Relaxed structures: Zr6FeAs2

In Zr6FeAs2, one As atom in 6 was replaced by P, Sn or Pb. All runs used one cell of 27 atoms, in which the atoms and the lattice relaxed.

P substituting for As in Zr6FeAs2 (P-62m), 1 in 6, relaxed in r2SCAN:
{"group": "R3", "cell": {"a": 12.988, "c": 10.654}, "sites": [["As", "3a", 0, 0, 0.1667], ["As", "3a", 0, 0, 0.4999], ["As", "9b", 0.0005, 0.3337, 0.1667], ["Fe", "9b", 0.0006, 0.6655, 0.9999], ["P", "3a", 0, 0, 0.8334], ["Zr", "9b", 0.0568, 0.1926, 0.6699], ["Zr", "9b", 0.0572, 0.193, 0.9971], ["Zr", "9b", 0.058, 0.1959, 0.3331], ["Zr", "9b", 0.164, 0.7487, 0.1663], ["Zr", "9b", 0.1641, 0.749, 0.8324], ["Zr", "9b", 0.1651, 0.7481, 0.5013]]}

P substituting for As in Zr6FeAs2 (P-62m), 1 in 6, relaxed in PBEsol:
{"group": "R3", "cell": {"a": 12.861, "c": 10.513}, "sites": [["As", "3a", 0, 0, 0.5003], ["As", "3a", 0, 0, 0.8331], ["As", "9b", 0.0005, 0.3336, 0.5], ["Fe", "9b", 0.0005, 0.667, 0.6666], ["P", "3a", 0, 0, 0.1666], ["Zr", "9b", 0.0562, 0.1922, 0.0029], ["Zr", "9b", 0.0563, 0.1923, 0.3306], ["Zr", "9b", 0.0576, 0.1957, 0.6666], ["Zr", "9b", 0.1648, 0.7491, 0.4996], ["Zr", "9b", 0.1651, 0.7495, 0.1664], ["Zr", "9b", 0.1662, 0.7484, 0.8341]]}

Sn substituting for As in Zr6FeAs2 (P-62m), 1 in 6, relaxed in r2SCAN:
{"group": "R3", "cell": {"a": 13.114, "c": 10.712}, "sites": [["As", "3a", 0, 0, 0.4985], ["As", "3a", 0, 0, 0.8349], ["As", "9b", 0.0011, 0.3337, 0.1667], ["Fe", "9b", 0.0009, 0.6717, 0.3333], ["Sn", "3a", 0, 0, 0.1663], ["Zr", "9b", 0.0569, 0.1935, 0.6677], ["Zr", "9b", 0.0605, 0.2023, 0.9951], ["Zr", "9b", 0.0607, 0.2017, 0.3374], ["Zr", "9b", 0.1612, 0.7497, 0.8299], ["Zr", "9b", 0.1641, 0.7486, 0.5024], ["Zr", "9b", 0.1641, 0.7478, 0.1676]]}

Sn substituting for As in Zr6FeAs2 (P-62m), 1 in 6, relaxed in PBEsol:
{"group": "R3", "cell": {"a": 12.995, "c": 10.556}, "sites": [["As", "3a", 0, 0, 0.1647], ["As", "3a", 0, 0, 0.5018], ["As", "9b", 0.001, 0.3335, 0.8334], ["Fe", "9b", 0.0008, 0.6695, 0], ["Sn", "3a", 0, 0, 0.8333], ["Zr", "9b", 0.0563, 0.1932, 0.3338], ["Zr", "9b", 0.0599, 0.202, 0.6619], ["Zr", "9b", 0.0601, 0.2019, 0.0043], ["Zr", "9b", 0.1622, 0.7504, 0.4978], ["Zr", "9b", 0.1651, 0.7483, 0.8334], ["Zr", "9b", 0.1653, 0.7492, 0.1688]]}

Pb substituting for As in Zr6FeAs2 (P-62m), 1 in 6, relaxed in r2SCAN:
{"group": "R3", "cell": {"a": 13.13, "c": 10.731}, "sites": [["As", "3a", 0, 0, 0.4987], ["As", "3a", 0, 0, 0.8349], ["As", "9b", 0.0016, 0.3336, 0.1667], ["Fe", "9b", 0.0005, 0.6725, 0.3331], ["Pb", "3a", 0, 0, 0.1664], ["Zr", "9b", 0.0568, 0.1934, 0.6678], ["Zr", "9b", 0.0611, 0.204, 0.9936], ["Zr", "9b", 0.0612, 0.2031, 0.3388], ["Zr", "9b", 0.1603, 0.75, 0.8288], ["Zr", "9b", 0.164, 0.7475, 0.1683], ["Zr", "9b", 0.1642, 0.7487, 0.5028]]}

Pb substituting for As in Zr6FeAs2 (P-62m), 1 in 6, relaxed in PBEsol:
{"group": "R3", "cell": {"a": 13.013, "c": 10.569}, "sites": [["As", "3a", 0, 0, 0.1649], ["As", "3a", 0, 0, 0.5016], ["As", "9b", 0.0001, 0.3346, 0.5001], ["Fe", "9b", 0.0007, 0.6701, 0.9999], ["Pb", "3a", 0, 0, 0.8334], ["Zr", "9b", 0.0561, 0.1932, 0.3339], ["Zr", "9b", 0.0605, 0.2036, 0.6605], ["Zr", "9b", 0.0607, 0.2034, 0.0057], ["Zr", "9b", 0.1613, 0.7507, 0.497], ["Zr", "9b", 0.165, 0.7481, 0.8336], ["Zr", "9b", 0.1654, 0.7492, 0.1692]]}
